Relaxed structures: Zr3Pt2NiAl3

In Zr3Pt2NiAl3, a fraction x of the Pt atoms was replaced by Pd. Every composition used one cell of 9 atoms with 2 of these sites, and the atoms and the lattice relaxed.

Zr3Pt2NiAl3 (P-62m), unstable to distortion according to a learned potential, relaxed in PBEsol (VASP):
{"group": "P-62m", "cell": {"a": 7.037, "c": 3.53}, "sites": [["Al", "3g", 0, 0.2449, 0.5], ["Ni", "1a", 0, 0, 0], ["Pt", "2d", "1/3", "2/3", 0.5], ["Zr", "3f", 0, 0.6026, 0]]}

Zr3Pt2NiAl3 (P-62m), unstable to distortion according to a learned potential, relaxed in MS0 (VASP):
{"group": "P-62m", "cell": {"a": 6.958, "c": 3.646}, "sites": [["Al", "3g", 0, 0.2426, 0.5], ["Ni", "1a", 0, 0, 0], ["Pt", "2d", "1/3", "2/3", 0.5], ["Zr", "3f", 0, 0.5986, 0]]}

Zr3PdPtNiAl3 (P-6), relaxed in MS0 (VASP):
{"group": "P-6", "cell": {"a": 7.011, "c": 3.589}, "sites": [["Al", "3k", 0.244, 0.0016, 0.5], ["Ni", "1a", 0, 0, 0], ["Pd", "1f", "2/3", "1/3", 0.5], ["Pt", "1d", "1/3", "2/3", 0.5], ["Zr", "3j", 0.0016, 0.6016, 0]]}

Zr3Pd2NiAl3 (P-62m), relaxed in PBEsol (VASP):
{"group": "P-62m", "cell": {"a": 7.051, "c": 3.504}, "sites": [["Al", "3g", 0, 0.2452, 0.5], ["Ni", "1a", 0, 0, 0], ["Pd", "2d", "1/3", "2/3", 0.5], ["Zr", "3f", 0, 0.6031, 0]]}

Zr3Pd2NiAl3 (P-62m), relaxed in MS0 (VASP):
{"group": "P-62m", "cell": {"a": 7.043, "c": 3.557}, "sites": [["Al", "3g", 0, 0.2437, 0.5], ["Ni", "1a", 0, 0, 0], ["Pd", "2d", "1/3", "2/3", 0.5], ["Zr", "3f", 0, 0.6019, 0]]}
